Relaxed structures: TaW2CN2

One point defect at a time was put into TaW2CN2: N vacancy (next to 3 Ta and 3 W); W vacancy (next to 6 N). The perfect cell has 24 atoms. Its lattice was held, and the atoms relaxed.

TaW2CN2 (P3m1), relaxed in r2SCAN (VASP):
{"group": "P3m1", "cell": {"a": 2.918, "c": 8.586}, "sites": [["C", "1c", "2/3", "1/3", 0.3251], ["N", "1c", "2/3", "1/3", 0.6756], ["N", "1c", "2/3", "1/3", 0.9984], ["Ta", "1a", 0, 0, 0.4986], ["W", "1a", 0, 0, 0.1671], ["W", "1a", 0, 0, 0.835]]}

A neutral N vacancy (next to 3 Ta and 3 W) in TaW2CN2 (P3m1), 24-atom cell, relaxed in r2SCAN (VASP):
{"group": "P3m1", "cell": {"a": 5.836, "c": 8.586}, "sites": [["C", "1a", 0, 0, 0.3243], ["C", "3d", 0.0015, 0.5007, 0.3243], ["N", "1a", 0, 0, 0.9923], ["N", "3d", 0.5001, 0.0003, 0.6762], ["N", "3d", 0.5026, 0.0053, 0.0005], ["Ta", "1c", "2/3", "1/3", 0.5001], ["Ta", "3d", 0.1663, 0.3327, 0.5003], ["W", "1c", "2/3", "1/3", 0.1675], ["W", "1c", "2/3", "1/3", 0.836], ["W", "3d", 0.1664, 0.3328, 0.8335], ["W", "3d", 0.1666, 0.3332, 0.1668]]}

A neutral N vacancy (next to 3 Ta and 3 W) in TaW2CN2 (P3m1), 24-atom cell, relaxed in PBEsol (VASP):
{"group": "P3m1", "cell": {"a": 5.804, "c": 8.55}, "sites": [["C", "1a", 0, 0, 0.325], ["C", "3d", 0.0016, 0.5008, 0.3248], ["N", "1a", 0, 0, 0.992], ["N", "3d", 0.5002, 0.0004, 0.6758], ["N", "3d", 0.5023, 0.0046, 0.0003], ["Ta", "1c", "2/3", "1/3", 0.5006], ["Ta", "3d", 0.1664, 0.3327, 0.5004], ["W", "1c", "2/3", "1/3", 0.1671], ["W", "1c", "2/3", "1/3", 0.836], ["W", "3d", 0.1665, 0.3331, 0.8339], ["W", "3d", 0.1666, 0.3332, 0.1662]]}

A neutral W vacancy (next to 6 N) in TaW2CN2 (P3m1), 24-atom cell, relaxed in r2SCAN (VASP):
{"group": "P3m1", "cell": {"a": 5.836, "c": 8.586}, "sites": [["C", "1a", 0, 0, 0.3226], ["C", "3d", 0.5012, 0.0025, 0.3236], ["N", "1a", 0, 0, 0.6804], ["N", "1a", 0, 0, 0.9923], ["N", "3d", 0.0076, 0.5038, 0.0036], ["N", "3d", 0.0118, 0.5059, 0.6717], ["Ta", "1c", "2/3", "1/3", 0.514], ["Ta", "3d", 0.1681, 0.3361, 0.4998], ["W", "1c", "2/3", "1/3", 0.1569], ["W", "3d", 0.168, 0.3359, 0.8343], ["W", "3d", 0.1689, 0.3378, 0.1665]]}

A neutral W vacancy (next to 6 N) in TaW2CN2 (P3m1), 24-atom cell, relaxed in PBEsol (VASP):
{"group": "P3m1", "cell": {"a": 5.804, "c": 8.55}, "sites": [["C", "1a", 0, 0, 0.3232], ["C", "3d", 0.5014, 0.0028, 0.3242], ["N", "1a", 0, 0, 0.6802], ["N", "1a", 0, 0, 0.9925], ["N", "3d", 0.0069, 0.5035, 0.0033], ["N", "3d", 0.0111, 0.5055, 0.6716], ["Ta", "1c", "2/3", "1/3", 0.5135], ["Ta", "3d", 0.1681, 0.3361, 0.5002], ["W", "1c", "2/3", "1/3", 0.1565], ["W", "3d", 0.1682, 0.3364, 0.8344], ["W", "3d", 0.1688, 0.3376, 0.166]]}
